Tetragonal ScPt5Al2 from first principles

This crystal was modelled from YPt5Al2 (I4/mmm) by replacing Y by Sc.

The DFT code relaxed the cell in PBEsol, with the DFT code's soft PAW datasets, plane waves to 420 eV, Gaussian smearing of 0.1 eV. A copy was also relaxed with the hybrid HSE06 and the machine-learned potential PET-OMat-S.

Computing times, on virtual CPUs of a shared AMD EPYC server
Method | k-points | One run
PBEsol | 9×9×9 | 32 s on 1 CPU
r2SCAN | 9×9×9 | 36 s on 1 CPU
HSE06 | 7×7×7 | 34 s on 6 CPUs
PET-OMat-S | n/a | under 1 s on 1 CPU
One run is the wall time to compute the 8-atom cell from scratch, at fixed geometry with those k-points, plus any analysis of its bands, orbitals and charges, which differs between methods.

HSE06 tends to make a metal's bands too wide and its moments too large, so a GGA is often nearer to measurement. The density of states is a broadened average over interpolated bands, and can be 20% or more from the value at the Fermi level itself.

The crystal is tetragonal (I4/mmm). Its primitive cell in POSCAR format:
ScPt5Al2
1.0
0 -4.009 0
-4.009 0 0
2.0045 -2.0045 -7.3905
Al Sc Pt
2 1 5
Direct
0.2521 0.7479 0.4958
0.7479 0.2521 0.5042
0 0 0
0.5 0.5 0
0.6383 0.8617 0.7235
0.3617 0.1383 0.2765
0.1383 0.3617 0.7235
0.8617 0.6383 0.2765

Property | PBEsol | HSE06 | PET-OMat-S
Formation energy (eV/atom) | −1.081 | −1.267 | −1.075
Volume per atom (Å³) | 14.85 | 14.99 | 15.35
Bulk modulus (GPa) | 214 | 208 | 188
Density of states at E_F (states/eV per atom) | 0.20 | 0.15 | n/a
Shear modulus (GPa) | 92 | 94 | 83
Debye temperature from elasticity (K) | 336 | 339 | 320
Highest phonon at Γ (cm⁻¹) | 362 | 363 | 346

It has no band gap in PBEsol. It has none in HSE06 either.

At 0 K, PBEsol finds no imaginary vibration at the zone centre.